Relaxed structures from a DFT study of Sc on Y's site in Y2O3 (Ia-3)

They can include metastable forms and reference structures, such as a clean host or a free molecule. Learned potentials proposed many of the starting structures, and made any amorphous part.

A periodic cell (O48ScY31), relaxed in r2SCAN:
80
Lattice="0 0 -10.6087 0 10.6087 0 10.6087 0 0" pbc="T T T"
Y 7.987 2.271 -10.6
Y 2.639 2.984 -10.595
O 3.829 1.382 -9.567
O 6.81 3.92 -9.57
O 1.49 6.705 -9.574
O 9.177 9.268 -9.65
O 9.652 1.425 -9.274
O 1.041 3.829 -9.229
O 6.351 6.806 -9.24
O 4.235 9.119 -9.236
O 1.338 9.65 -9.183
O 6.704 1.037 -9.12
O 3.925 4.26 -9.116
O 9.232 6.371 -9.124
Y 5.315 2.655 -8.306
Y 0.008 7.989 -8.341
Y 2.986 0.014 -7.971
Y 2.304 5.316 -7.957
Y 7.615 5.31 -7.964
Y 8.336 10.595 -7.991
Y 0.014 2.64 -7.625
Y 5.298 7.961 -7.62
O 1.383 1.043 -6.783
O 9.236 4.254 -6.81
O 3.922 6.353 -6.797
O 6.687 9.567 -6.813
O 4.26 1.496 -6.685
O 6.353 3.815 -6.687
O 1.04 6.811 -6.692
O 9.571 9.117 -6.706
O 9.119 1.375 -6.376
O 1.494 3.926 -6.351
O 6.793 6.684 -6.355
O 3.801 9.238 -6.357
Y -0.001 0.001 -5.308
Y 5.303 0 -5.305
Y 2.653 2.305 -5.295
Y 7.96 2.99 -5.312
Y 5.302 5.304 -5.308
Y 10.607 5.305 -5.307
Y 2.646 7.618 -5.302
Y 7.954 8.302 -5.319
O 6.805 1.371 -4.258
O 3.813 3.924 -4.258
O 9.11 6.68 -4.263
O 1.487 9.235 -4.241
O 1.036 1.491 -3.906
O 9.566 3.797 -3.922
O 4.253 6.793 -3.928
O 6.348 9.111 -3.929
O 3.918 1.042 -3.8
O 6.684 4.255 -3.818
O 1.371 6.354 -3.805
O 9.225 9.565 -3.83
Y 5.31 2.647 -2.994
Y 10.595 7.969 -2.988
Y 2.991 5.298 -2.65
Y 8.302 5.293 -2.655
Y 2.268 0.01 -2.621
Y 7.622 10.596 -2.643
Y 10.595 2.62 -2.273
Y 5.292 7.954 -2.309
O 1.374 4.236 -1.49
O 6.681 6.348 -1.5
O 3.904 9.572 -1.494
O 9.267 0.96 -1.431
O 6.369 1.489 -1.376
O 4.252 3.8 -1.374
O 9.563 6.782 -1.385
O 0.962 9.177 -1.344
O 1.426 1.338 -0.958
O 9.116 3.905 -1.038
O 3.796 6.688 -1.044
O 6.78 9.226 -1.048
Sc 0.001 0.004 0.001
Y 5.304 5.304 -0.004
Y 10.607 5.305 -0.003
Y 7.967 7.624 -0.016
Y 2.619 8.336 -0.017
Y 5.303 10.607 -0.002

A periodic cell (O48ScY31, charge +2), relaxed in r2SCAN:
80
Lattice="0 0 -10.6087 0 10.6087 0 10.6087 0 0" pbc="T T T"
Y 2.634 2.993 -10.598
Y 2.903 8.131 -10.554
O 1.286 9.583 -9.731
O 3.828 1.387 -9.577
O 6.806 3.933 -9.561
O 9.139 9.337 -9.62
O 1.521 6.694 -9.541
O 9.57 1.517 -9.267
O 1.039 3.826 -9.226
O 6.331 6.811 -9.246
O 4.259 9.128 -9.179
O 6.684 1.058 -9.126
O 3.928 4.27 -9.129
O 9.229 6.397 -9.121
Y 10.568 7.941 -8.379
Y 5.315 2.68 -8.307
Y 8.298 0.009 -7.956
Y 7.614 5.314 -7.955
Y 3.088 0.077 -7.931
Y 2.316 5.304 -7.942
Y 0.009 2.655 -7.616
Y 5.314 7.94 -7.583
O 1.379 0.953 -6.857
O 9.234 4.251 -6.826
O 3.915 6.363 -6.779
O 6.686 9.571 -6.8
O 4.257 1.479 -6.697
O 6.351 3.817 -6.692
O 1.031 6.83 -6.7
O 9.598 9.119 -6.72
O 1.49 3.896 -6.352
O 9.151 1.365 -6.342
O 6.805 6.681 -6.348
O 3.783 9.251 -6.332
Y 2.652 2.305 -5.296
Y 7.958 2.989 -5.319
Y 0.001 5.289 -5.341
Y 5.304 5.297 -5.312
Y 2.645 7.621 -5.279
Y 7.962 8.308 -5.341
Y 0.007 10.598 -5.285
Y 5.314 10.594 -5.29
O 6.795 1.369 -4.269
O 3.816 3.9 -4.283
O 9.127 6.686 -4.272
O 1.495 9.217 -4.009
O 1.06 1.494 -3.924
O 9.559 3.814 -3.945
O 4.246 6.778 -3.939
O 6.359 9.107 -3.948
O 3.915 1.033 -3.782
O 6.685 4.258 -3.816
O 1.356 6.327 -3.824
O 9.231 9.544 -3.819
Y 10.52 7.859 -3.055
Y 5.316 2.655 -3.004
Y 2.994 5.26 -2.684
Y 8.29 5.285 -2.662
Y 7.602 10.595 -2.67
Y 2.354 0.084 -2.586
Y 5.33 7.93 -2.355
Y 10.598 2.673 -2.319
O 9.216 1.019 -1.469
O 1.369 4.256 -1.495
O 6.711 6.357 -1.501
O 3.902 9.503 -1.472
O 6.35 1.489 -1.386
O 4.248 3.775 -1.388
O 9.589 6.817 -1.378
O 9.11 3.93 -1.052
O 3.871 6.61 -1.097
O 6.778 9.234 -1.067
O 1.359 1.367 -0.981
O 1.029 9.202 -0.61
Y 5.325 0.014 -0.009
Sc 10.372 0.254 -0.006
Y 7.908 2.341 -0.01
Y 0.007 5.295 -0.004
Y 5.339 5.264 -0.026
Y 7.946 7.649 -0.018

A periodic cell (O48ScY31, charge -2), relaxed in r2SCAN:
80
Lattice="0 0 -10.6087 0 10.6087 0 10.6087 0 0" pbc="T T T"
Y 0.013 5.251 -10.598
Y 5.335 5.32 -10.608
O 6.816 3.918 -9.569
O 1.51 6.667 -9.57
O 9.155 9.254 -9.56
O 3.799 1.387 -9.539
O 9.597 1.434 -9.277
O 1.08 3.787 -9.224
O 9.246 6.361 -9.155
O 6.331 6.801 -9.235
O 4.225 9.121 -9.22
O 1.341 9.593 -9.179
O 6.676 1.041 -9.108
O 3.939 4.259 -9.117
Y 5.311 2.656 -8.298
Y 0.011 7.974 -8.343
Y 2.322 5.302 -7.955
Y 7.621 5.341 -7.995
Y 2.966 10.602 -7.975
Y 8.327 10.601 -7.992
Y 0.001 2.635 -7.654
Y 5.303 7.957 -7.628
O 1.395 1.07 -6.822
O 9.241 4.268 -6.827
O 3.926 6.347 -6.785
O 6.681 9.57 -6.809
O 4.266 1.493 -6.682
O 6.357 3.824 -6.694
O 1.051 6.808 -6.695
O 9.58 9.108 -6.725
O 9.129 1.39 -6.394
O 1.501 3.928 -6.354
O 6.795 6.688 -6.357
O 3.794 9.233 -6.343
Y 0.02 0.002 -5.357
Y 5.327 0.005 -5.284
Y 2.665 2.313 -5.308
Y 7.966 2.983 -5.316
Y 0.014 5.325 -5.291
Y 5.318 5.308 -5.302
Y 2.624 7.613 -5.27
Y 7.95 8.323 -5.315
O 6.808 1.376 -4.289
O 3.832 3.917 -4.264
O 9.119 6.704 -4.291
O 1.463 9.236 -4.251
O 9.2 9.688 -4.001
O 1.05 1.502 -3.943
O 9.58 3.8 -3.938
O 4.263 6.787 -3.922
O 6.33 9.11 -3.904
O 3.925 1.044 -3.802
O 6.699 4.255 -3.824
O 1.385 6.322 -3.81
Y 5.35 2.618 -2.999
Y 10.43 8.097 -2.899
Y 2.993 5.294 -2.653
Y 8.334 5.293 -2.668
Y 2.278 0.002 -2.639
Y 7.718 10.421 -2.512
Y 0.002 2.619 -2.291
Y 5.302 7.942 -2.285
O 9.263 1.051 -1.462
O 1.401 4.214 -1.49
O 6.715 6.322 -1.502
O 3.893 9.574 -1.502
O 6.367 1.457 -1.375
O 4.277 3.784 -1.378
O 9.698 6.607 -1.418
O 1.061 9.146 -1.359
O 1.445 1.332 -1.019
O 9.118 3.885 -1.036
O 3.809 6.674 -1.039
O 6.616 9.192 -0.921
Y 8.106 7.71 -0.191
Sc 10.483 10.472 -0.138
Y 5.262 0.014 0.001
Y 7.98 2.269 0
Y 2.646 2.957 -0.008
Y 2.627 8.321 -0.008

A periodic cell (O48ScY31), relaxed in r2SCAN:
80
Lattice="0 0 -10.6087 0 10.6087 0 10.6087 0 0" pbc="T T T"
Y 0.028 0.02 -10.588
Y 5.284 0.011 -10.589
Y 2.646 2.986 -10.598
Y 7.958 7.622 -10.605
Y 2.662 8.329 -10.582
O 6.791 3.928 -9.565
O 1.495 6.7 -9.561
O 9.144 9.239 -9.566
O 3.748 1.336 -9.5
O 9.56 1.498 -9.23
O 1.039 3.819 -9.235
O 6.334 6.811 -9.234
O 4.236 9.178 -9.189
O 6.678 1.048 -9.115
O 3.92 4.251 -9.115
O 9.232 6.361 -9.11
O 1.449 9.624 -9.056
Y 5.284 2.636 -8.296
Y 0.022 7.975 -8.298
Sc 3.016 -0.001 -7.96
Y 2.304 5.304 -7.959
Y 7.609 5.306 -7.958
Y 8.303 10.607 -7.959
Y 0.023 2.633 -7.62
Y 5.284 7.976 -7.621
O 1.448 0.985 -6.86
O 9.232 4.247 -6.808
O 3.919 6.359 -6.802
O 6.678 9.562 -6.802
O 4.238 1.432 -6.729
O 6.336 3.799 -6.684
O 1.039 6.791 -6.682
O 9.562 9.11 -6.687
O 9.144 1.369 -6.352
O 1.495 3.91 -6.357
O 6.79 6.682 -6.351
O 3.743 9.275 -6.419
Y 2.662 2.28 -5.338
Y 7.958 2.988 -5.313
Y 5.299 5.306 -5.309
Y 10.607 5.297 -5.308
Y 2.645 7.624 -5.319
Y 7.955 8.299 -5.307
Y 0.027 10.59 -5.329
Y 5.285 10.598 -5.328
O 6.787 1.371 -4.277
O 3.808 3.918 -4.272
O 9.117 6.681 -4.261
O 1.498 9.225 -4.247
O 1.046 1.489 -3.953
O 9.56 3.808 -3.932
O 4.254 6.804 -3.933
O 6.34 9.112 -3.931
O 3.923 1.034 -3.829
O 6.681 4.258 -3.817
O 1.376 6.347 -3.818
O 9.236 9.567 -3.821
Y 5.3 2.648 -3.007
Y 0.001 7.959 -2.991
Y 2.307 0 -2.655
Y 7.609 0 -2.656
Y 2.995 5.305 -2.654
Y 8.298 5.304 -2.653
Y 0 2.651 -2.317
Y 5.298 7.96 -2.303
O 9.235 1.041 -1.488
O 1.377 4.261 -1.491
O 6.681 6.351 -1.492
O 3.923 9.574 -1.481
O 6.34 1.495 -1.379
O 4.254 3.803 -1.377
O 9.56 6.802 -1.377
O 1.046 9.12 -1.355
O 1.498 1.385 -1.061
O 9.118 3.928 -1.046
O 3.808 6.691 -1.036
O 6.788 9.238 -1.036
Y 7.954 2.31 -0.003
Y -0.001 5.312 -0.001
Y 5.3 5.302 -0.001

A periodic cell (O48ScY31, charge +2), relaxed in r2SCAN:
80
Lattice="0 0 -10.6087 0 10.6087 0 10.6087 0 0" pbc="T T T"
Y 2.657 2.989 -10.605
Y 7.965 7.626 -10.604
O 6.786 3.927 -9.559
O 9.197 9.235 -9.552
O 3.801 1.338 -9.512
O 1.488 6.816 -9.512
O 9.522 1.526 -9.259
O 1.04 3.859 -9.253
O 6.334 6.819 -9.237
O 4.156 9.165 -9.201
O 6.673 1.041 -9.112
O 3.921 4.258 -9.121
O 9.227 6.349 -9.092
O 1.245 10.098 -8.518
Y 5.297 2.658 -8.3
Y 10.54 7.899 -8.218
Sc 3.254 0.001 -7.956
Y 8.306 0 -7.956
Y 2.312 5.304 -7.956
Y 7.593 5.304 -7.956
Y 10.54 2.71 -7.694
Y 5.297 7.951 -7.612
O 1.244 0.511 -7.394
O 9.226 4.261 -6.819
O 3.921 6.351 -6.791
O 6.673 9.568 -6.801
O 4.158 1.444 -6.711
O 6.333 3.79 -6.675
O 1.04 6.75 -6.659
O 9.522 9.083 -6.653
O 9.197 1.374 -6.359
O 1.488 3.792 -6.399
O 6.786 6.681 -6.353
O 3.803 9.27 -6.398
Y 7.965 2.982 -5.307
Y 0.006 5.28 -5.285
Y 5.324 5.317 -5.302
Y 2.658 7.62 -5.307
Y 7.94 8.272 -5.294
Y 10.564 10.525 -5.268
Y 5.315 10.594 -5.293
Y 2.749 2.374 -5.231
O 6.811 1.369 -4.271
O 3.826 3.93 -4.251
O 9.143 6.675 -4.254
O 1.496 9.222 -4.222
O 1.076 1.485 -4.044
O 9.566 3.801 -3.935
O 4.265 6.803 -3.931
O 6.355 9.122 -3.927
O 3.954 1.059 -3.794
O 6.696 4.258 -3.815
O 1.389 6.341 -3.808
O 9.246 9.556 -3.802
Y 5.342 2.658 -2.975
Y 0.014 7.936 -2.967
Y 2.334 0.001 -2.651
Y 7.615 0 -2.652
Y 3.005 5.304 -2.652
Y 8.305 5.305 -2.651
Y 0.015 2.674 -2.336
Y 5.343 7.95 -2.329
O 9.247 1.053 -1.502
O 1.389 4.269 -1.494
O 6.696 6.35 -1.488
O 3.954 9.549 -1.51
O 6.354 1.486 -1.376
O 4.266 3.806 -1.372
O 9.567 6.808 -1.368
O 1.076 9.124 -1.26
O 1.496 1.387 -1.08
O 3.826 6.678 -1.053
O 9.144 3.933 -1.049
O 6.811 9.239 -1.032
Y 2.749 8.235 -0.072
Y 5.315 0.014 -0.011
Y 10.564 0.084 -0.035
Y 7.94 2.337 -0.009
Y 0.005 5.329 -0.017
Y 5.324 5.292 -0.001

A periodic cell (O48ScY31, charge -2), relaxed in r2SCAN:
80
Lattice="0 0 -10.6087 0 10.6087 0 10.6087 0 0" pbc="T T T"
Y 7.946 7.644 -10.594
Y 2.67 8.337 -10.581
Y 5.324 10.594 -10.596
Y 0.125 0.14 -10.5
Y 2.509 2.912 -10.455
O 3.931 1.393 -9.667
O 6.777 3.939 -9.577
O 1.487 6.728 -9.579
O 9.148 9.262 -9.557
O 9.458 1.536 -9.231
O 0.921 3.991 -9.213
O 6.322 6.815 -9.234
O 4.248 9.176 -9.219
O 6.691 1.039 -9.12
O 3.885 4.265 -9.111
O 9.208 6.391 -9.116
O 1.436 9.55 -9.055
Y 5.283 2.637 -8.332
Y 0.013 7.987 -8.299
Sc 2.774 0.325 -8.2
Y 8.304 0.011 -7.963
Y 2.271 5.316 -7.959
Y 7.603 5.313 -7.963
Y 0.154 2.527 -7.717
Y 5.235 8.009 -7.604
O 4.197 1.44 -6.789
O 9.216 4.28 -6.812
O 3.905 6.324 -6.799
O 6.691 9.568 -6.818
O 1.43 0.901 -6.708
O 6.332 3.793 -6.695
O 1.023 6.792 -6.678
O 9.555 9.103 -6.673
O 9.149 1.368 -6.356
O 1.492 3.895 -6.351
O 6.775 6.683 -6.345
O 3.889 9.131 -6.192
Y 5.269 10.596 -5.366
Y 2.656 2.263 -5.342
Y 7.979 2.991 -5.345
Y 5.286 5.29 -5.319
Y 10.593 5.279 -5.333
Y 2.651 7.597 -5.291
Y 7.941 8.298 -5.309
Y 0.003 10.59 -5.295
O 6.807 1.382 -4.282
O 3.802 3.904 -4.275
O 9.111 6.684 -4.269
O 1.475 9.202 -4.236
O 1.028 1.496 -3.949
O 9.551 3.814 -3.939
O 4.259 6.755 -3.907
O 6.349 9.119 -3.931
O 3.93 1.039 -3.843
O 6.68 4.261 -3.829
O 1.359 6.32 -3.786
O 9.224 9.55 -3.8
Y 5.296 2.647 -3.001
Y 0.004 7.964 -2.973
Y 7.624 0.014 -2.66
Y 8.282 5.315 -2.665
Y 2.314 10.601 -2.672
Y 2.992 5.264 -2.623
Y 10.607 2.663 -2.327
Y 5.299 7.954 -2.321
O 9.244 1.078 -1.49
O 1.353 4.267 -1.469
O 6.668 6.349 -1.493
O 3.942 9.566 -1.512
O 6.357 1.486 -1.402
O 4.273 3.806 -1.384
O 9.521 6.837 -1.389
O 1.06 9.141 -1.349
O 1.517 1.403 -1.172
O 9.094 3.958 -1.06
O 6.814 9.227 -1.067
O 3.796 6.691 -1.038
Y 7.939 2.325 -0.02
Y 5.264 5.292 -0.002
Y 10.59 5.361 -0.02

A periodic cell (O48ScY31, charge -1, atomic moments summing to 0.6 μB), relaxed in r2SCAN:
80
Lattice="0 0 -10.6087 0 10.6087 0 10.6087 0 0" pbc="T T T"
Y 5.306 0.003 -10.604
Y 7.951 7.636 -10.603
Y 2.66 8.333 -10.583
Y 0.101 0.102 -10.514
Y 2.57 2.942 -10.52
O 3.862 1.358 -9.579
O 6.781 3.937 -9.576
O 1.487 6.713 -9.575
O 9.147 9.258 -9.563
O 9.49 1.523 -9.224
O 0.981 3.927 -9.227
O 6.318 6.821 -9.237
O 4.232 9.198 -9.203
O 6.685 1.042 -9.123
O 3.9 4.254 -9.105
O 9.213 6.379 -9.117
O 1.441 9.557 -9.049
Y 5.293 2.638 -8.317
Y 0.012 7.981 -8.3
Sc 2.921 0.14 -8.07
Y 8.298 0.006 -7.961
Y 2.285 5.319 -7.963
Y 7.607 5.309 -7.963
Y 0.102 2.567 -7.674
Y 5.25 7.999 -7.62
O 4.218 1.456 -6.757
O 9.235 4.252 -6.825
O 3.911 6.354 -6.803
O 6.672 9.567 -6.811
O 1.435 0.939 -6.743
O 6.335 3.803 -6.69
O 1.029 6.794 -6.682
O 9.548 9.104 -6.681
O 9.148 1.37 -6.355
O 1.502 3.9 -6.362
O 6.78 6.686 -6.353
O 3.761 9.256 -6.373
Y 5.26 10.598 -5.355
Y 2.653 2.272 -5.329
Y 7.968 2.99 -5.335
Y 5.29 5.306 -5.316
Y 10.602 5.287 -5.325
Y 2.646 7.63 -5.32
Y 7.941 8.302 -5.307
Y 0.01 10.587 -5.31
O 6.788 1.379 -4.288
O 3.803 3.918 -4.271
O 9.113 6.681 -4.273
O 1.482 9.213 -4.24
O 1.029 1.492 -3.945
O 9.554 3.811 -3.939
O 4.252 6.797 -3.929
O 6.329 9.12 -3.938
O 3.923 1.036 -3.835
O 6.676 4.264 -3.825
O 1.368 6.336 -3.81
O 9.221 9.555 -3.806
Y 5.291 2.651 -3.006
Y -0.001 7.962 -2.982
Y 7.614 0.01 -2.661
Y 8.289 5.312 -2.663
Y 2.307 10.604 -2.662
Y 2.988 5.288 -2.642
Y 10.604 2.657 -2.322
Y 5.297 7.959 -2.312
O 9.242 1.057 -1.483
O 1.363 4.266 -1.48
O 6.67 6.346 -1.494
O 3.931 9.57 -1.498
O 6.347 1.496 -1.396
O 4.244 3.793 -1.367
O 9.537 6.822 -1.387
O 1.048 9.137 -1.347
O 1.512 1.398 -1.131
O 9.102 3.944 -1.057
O 6.801 9.234 -1.055
O 3.799 6.69 -1.04
Y 7.947 2.318 -0.013
Y 5.277 5.297 -0.002
Y 10.593 5.338 -0.012

A periodic cell (O96ScY63), relaxed in r2SCAN:
160
Lattice="-10.6087 -10.6087 0 -10.6087 0 -10.6087 0 -10.6087 -10.6087" pbc="T T T"
O -12.039 -11.949 -20.255
O -14.863 -14.41 -19.844
O -17.295 -16.957 -19.724
Y -13.601 -15.904 -18.567
Y -12.882 -10.622 -18.597
Y -15.912 -13.258 -18.222
Y -10.597 -7.969 -18.235
O -17.292 -14.866 -17.403
O -14.525 -11.649 -17.418
O -9.227 -9.565 -17.397
O -16.957 -19.724 -17.294
O -14.867 -17.403 -17.292
O -11.647 -12.102 -17.313
O -19.724 -17.295 -16.957
O -14.421 -14.533 -16.958
O -12.102 -9.233 -16.982
Y -13.258 -18.222 -15.912
Y -15.913 -15.913 -15.913
Y -18.567 -13.601 -15.904
Y -13.26 -12.914 -15.923
Y -10.609 -10.607 -15.916
Y -7.953 -8.3 -15.91
O -14.41 -19.844 -14.863
O -17.403 -17.292 -14.866
O -12.106 -14.537 -14.871
O -9.118 -11.986 -14.871
O -14.418 -9.231 -14.871
O -11.649 -17.418 -14.525
O -16.958 -14.421 -14.533
O -14.871 -12.105 -14.537
O -9.567 -9.116 -14.534
O -11.652 -6.801 -14.538
O -14.533 -16.958 -14.421
O -19.844 -14.863 -14.41
O -9.232 -14.871 -14.418
O -11.989 -11.651 -14.427
O -6.679 -9.565 -14.416
Y -15.904 -18.567 -13.601
Y -10.611 -13.262 -13.609
Y -18.222 -15.912 -13.258
Y -12.914 -15.922 -13.26
Y -13.609 -10.611 -13.262
Y -8.302 -10.609 -13.26
Y -12.917 -5.307 -13.264
Y -2.981 -10.62 -13.248
Y -10.622 -18.597 -12.882
Y -15.922 -13.26 -12.914
Y -5.307 -13.264 -12.917
Y -10.608 -7.957 -12.915
O -9.233 -16.981 -12.102
O -14.537 -14.871 -12.106
O -6.683 -11.65 -12.101
O -17.312 -11.646 -12.102
O -11.988 -9.568 -12.103
O -9.231 -6.347 -12.099
O -11.948 -20.256 -12.038
O -11.651 -14.428 -11.989
O -9.568 -12.103 -11.988
O -14.871 -9.118 -11.986
O -4.236 -9.115 -11.984
O -6.346 -6.799 -11.985
O -11.653 -3.82 -11.991
O -20.255 -12.038 -11.949
O -6.801 -14.538 -11.652
O -14.427 -11.989 -11.651
O -3.82 -11.991 -11.652
O -12.101 -6.683 -11.651
O -12.102 -17.313 -11.646
O -17.418 -14.525 -11.648
O -9.114 -9.229 -11.649
Y -7.97 -18.235 -10.597
Y -10.607 -15.916 -10.609
Y -13.262 -13.609 -10.611
Y -18.598 -12.881 -10.622
Y -7.957 -12.915 -10.608
Y -15.916 -10.609 -10.607
Y -10.608 -10.608 -10.609
Y -5.301 -10.608 -10.609
Sc 0.001 -10.605 -10.607
Y -13.26 -8.302 -10.609
Y -2.62 -8.336 -10.596
Y -7.955 -7.608 -10.606
Y -10.609 -5.301 -10.608
Y -5.304 -5.304 -10.608
Y -13.248 -2.982 -10.62
O -9.116 -14.534 -9.566
O -12.103 -11.988 -9.568
O -17.397 -9.227 -9.566
O -6.789 -9.227 -9.566
O -14.416 -6.679 -9.566
O -3.798 -6.692 -9.568
O -9.115 -3.904 -9.57
O -0.959 -9.18 -9.27
O -9.565 -17.397 -9.226
O -14.871 -14.419 -9.232
O -16.981 -12.101 -9.233
O -6.347 -12.099 -9.231
O -11.649 -9.114 -9.229
O -9.566 -6.789 -9.227
O -9.27 -0.96 -9.18
O -11.986 -14.871 -9.118
O -9.229 -11.649 -9.114
O -14.534 -9.566 -9.116
O -3.903 -9.57 -9.115
O -6.68 -6.346 -9.111
O -11.984 -4.236 -9.116
Y -10.609 -13.26 -8.302
Y -15.911 -7.953 -8.3
Y -5.295 -7.957 -8.303
Y -10.596 -2.62 -8.336
Y -8.3 -15.911 -7.953
Y -18.236 -10.597 -7.97
Y -12.915 -10.608 -7.957
Y -7.608 -10.606 -7.955
Y -8.303 -5.295 -7.957
Y -2.995 -5.305 -7.959
Y -10.606 -7.955 -7.608
Y -5.313 -2.65 -7.616
O -14.538 -11.652 -6.801
O -9.228 -9.566 -6.789
O -1.373 -6.354 -6.808
O -11.985 -6.346 -6.799
O -6.685 -4.259 -6.796
O -9.565 -14.416 -6.679
O -11.65 -12.101 -6.683
O -6.345 -9.111 -6.68
O -4.26 -6.796 -6.685
O -9.568 -3.799 -6.692
O -3.815 -3.925 -6.351
O -6.808 -1.374 -6.354
O -6.799 -11.985 -6.346
O -12.099 -9.231 -6.346
O -9.111 -6.68 -6.345
Y -13.264 -12.917 -5.307
Y -10.608 -10.61 -5.3
Y -5.304 -10.608 -5.304
Y -7.957 -8.303 -5.294
Y -2.65 -7.616 -5.313
Y -10.608 -5.304 -5.304
Y -5.304 -5.304 -5.304
Y 0 -5.304 -5.304
Y -7.959 -2.996 -5.305
Y -5.304 0 -5.304
O -6.796 -6.684 -4.259
O -1.494 -3.923 -4.261
O -9.116 -11.984 -4.237
O -9.57 -9.115 -3.904
O -6.35 -3.815 -3.925
O -4.261 -1.494 -3.923
O -11.991 -11.652 -3.82
O -6.692 -9.568 -3.799
O -3.925 -6.351 -3.815
Y -10.62 -13.248 -2.982
Y -5.305 -7.959 -2.995
Y -7.616 -5.313 -2.65
Y -8.336 -10.597 -2.62
O -3.923 -4.261 -1.494
O -6.354 -6.808 -1.373
O -9.181 -9.27 -0.959
Y -5.304 -5.304 0

A periodic cell (O96ScY63, charge +2), relaxed in r2SCAN:
160
Lattice="-10.6087 -10.6087 0 -10.6087 0 -10.6087 0 -10.6087 -10.6087" pbc="T T T"
O -12.073 -11.878 -20.241
O -14.866 -14.401 -19.837
O -17.299 -16.952 -19.717
Y -13.607 -15.908 -18.567
Y -12.944 -10.602 -18.569
Y -15.933 -13.261 -18.213
Y -10.613 -7.946 -18.228
O -9.237 -9.648 -17.515
O -17.31 -14.857 -17.383
O -11.643 -12.105 -17.356
O -14.55 -11.645 -17.41
O -16.957 -19.747 -17.333
O -14.869 -17.408 -17.303
O -19.732 -17.324 -16.963
O -14.426 -14.535 -16.963
O -12.099 -9.233 -16.979
Y -13.258 -18.218 -15.916
Y -15.913 -15.919 -15.926
Y -10.616 -15.895 -15.93
Y -18.568 -13.598 -15.868
Y -13.254 -12.917 -15.938
Y -15.916 -10.608 -15.899
Y -10.61 -10.629 -15.934
Y -7.956 -8.319 -15.924
Y -10.602 -5.337 -15.917
O -14.418 -19.848 -14.877
O -17.412 -17.32 -14.901
O -12.104 -14.526 -14.882
O -9.119 -11.986 -14.879
O -14.425 -9.231 -14.864
O -9.57 -9.115 -14.575
O -11.648 -17.4 -14.547
O -16.962 -14.444 -14.538
O -14.857 -12.109 -14.549
O -11.983 -11.648 -14.452
O -11.658 -6.801 -14.528
O -14.539 -16.96 -14.425
O -19.855 -14.893 -14.4
O -9.235 -14.869 -14.434
O -6.688 -9.579 -14.446
Y -15.915 -18.58 -13.627
Y -10.609 -13.259 -13.609
Y -18.213 -15.968 -13.285
Y -12.911 -15.905 -13.276
Y -13.587 -10.609 -13.272
Y -8.307 -10.616 -13.266
Y -3.028 -10.623 -13.258
Y -12.929 -5.331 -13.24
Y -15.866 -13.291 -12.958
Y -10.626 -18.533 -12.91
Y -5.325 -13.262 -12.911
Y -10.603 -7.968 -12.923
O -12.006 -20.202 -12.068
O -9.241 -16.962 -12.098
O -14.514 -14.877 -12.104
O -17.307 -11.727 -12.072
O -6.695 -11.647 -12.097
O -11.982 -9.565 -12.1
O -9.229 -6.348 -12.094
O -11.65 -14.417 -11.987
O -9.571 -12.102 -11.988
O -14.857 -9.121 -11.979
O -4.272 -9.116 -11.994
O -6.347 -6.837 -11.998
O -11.627 -3.793 -11.963
O -12.122 -17.293 -11.656
O -17.339 -14.618 -11.7
O -14.414 -11.994 -11.667
O -9.115 -9.233 -11.664
O -6.806 -14.533 -11.647
O -3.837 -11.979 -11.648
O -12.088 -6.679 -11.641
O -20.175 -12.012 -11.191
Sc -10.849 -20.962 -10.607
Y -7.979 -18.211 -10.592
Y -15.869 -15.973 -10.627
Y -10.62 -15.9 -10.601
Y -5.312 -15.901 -10.607
Y -13.256 -13.606 -10.601
Y -7.969 -12.914 -10.6
Y -15.863 -10.603 -10.619
Y -10.606 -10.614 -10.604
Y -5.333 -10.604 -10.598
Y -13.239 -8.305 -10.598
Y -2.721 -8.267 -10.617
Y -7.956 -7.624 -10.603
Y -10.593 -5.33 -10.6
Y -13.279 -2.959 -10.616
Y -18.298 -13.1 -10.548
O -9.31 -1.017 -9.718
O -17.379 -9.228 -9.599
O -14.414 -6.674 -9.576
O -9.125 -14.531 -9.549
O -12.105 -11.988 -9.543
O -6.813 -9.23 -9.538
O -3.809 -6.686 -9.537
O -9.08 -3.919 -9.543
O -1.05 -9.09 -9.269
O -9.576 -17.393 -9.222
O -14.896 -14.426 -9.234
O -16.94 -12.096 -9.184
O -6.361 -12.097 -9.214
O -11.641 -9.117 -9.212
O -9.563 -6.798 -9.216
O -11.995 -14.867 -9.104
O -9.238 -11.647 -9.104
O -14.521 -9.573 -9.109
O -3.94 -9.549 -9.116
O -6.676 -6.344 -9.121
O -11.981 -4.216 -9.115
Y -10.645 -2.667 -8.381
Y -10.608 -13.258 -8.281
Y -5.322 -7.957 -8.271
Y -15.888 -7.933 -8.326
Y -18.127 -10.542 -7.956
Y -8.303 -15.9 -7.947
Y -12.892 -10.606 -7.934
Y -7.626 -10.611 -7.936
Y -8.291 -5.321 -7.934
Y -2.997 -5.303 -7.941
Y -10.598 -7.969 -7.59
Y -5.276 -2.671 -7.575
O -14.517 -11.657 -6.783
O -11.986 -6.351 -6.814
O -1.378 -6.352 -6.795
O -6.678 -4.261 -6.788
O -9.23 -9.585 -6.739
O -4.262 -6.796 -6.667
O -9.577 -3.78 -6.72
O -9.567 -14.415 -6.647
O -11.624 -12.097 -6.636
O -6.356 -9.112 -6.648
O -6.801 -1.368 -6.366
O -6.83 -11.979 -6.304
O -12.074 -9.241 -6.3
O -9.111 -6.684 -6.329
O -3.796 -3.929 -6.326
Y -13.263 -12.912 -5.301
Y -7.958 -8.293 -5.275
Y -2.655 -7.621 -5.301
Y -5.307 -5.308 -5.286
Y -7.964 -2.994 -5.307
Y -5.295 -0.015 -5.296
Y -10.598 -10.604 -5.245
O -6.789 -6.685 -4.244
O -1.477 -3.929 -4.242
O -9.11 -12.003 -3.979
O -9.545 -9.118 -3.868
O -6.356 -3.808 -3.923
O -4.265 -1.498 -3.923
O -11.988 -11.678 -3.765
O -3.919 -6.345 -3.798
O -6.688 -9.568 -3.744
Y -10.692 -13.357 -3.027
Y -5.291 -7.94 -2.975
Y -8.253 -10.52 -2.555
Y -7.622 -5.3 -2.65
O -3.916 -4.248 -1.484
O -6.361 -6.801 -1.365
O -9.255 -9.242 -0.949
